Relaxed structures: RbBr

Films of RbBr with (110) faces were cut to different thicknesses. Each has the bulk's composition, and bare surfaces. The in-plane lattice was held at the bulk's, and all atoms relaxed.

The (110) surface of RbBr (Fm-3m), 7.3 Å film, relaxed in PBEsol (GPAW):
6
Lattice="4.8384 0 0 0 6.8426 0 0 0 17.8387" pbc="T T F"
Br 2.419 0 6.548
Rb 2.419 3.421 6.603
Rb 0 0 8.919
Br 0 3.421 8.919
Rb 2.419 3.421 11.236
Br 2.419 0 11.291

The (110) surface of RbBr (Fm-3m), 12.1 Å film, relaxed in PBEsol (GPAW):
10
Lattice="4.8384 0 0 0 6.8426 0 0 0 22.6774" pbc="T T F"
Br 2.419 0 6.545
Rb 2.419 3.421 6.613
Rb 0 0 8.868
Br 0 3.421 8.894
Br 2.419 0 11.339
Rb 2.419 3.421 11.339
Rb 0 0 13.81
Br 0 3.421 13.783
Br 2.419 0 16.133
Rb 2.419 3.421 16.065
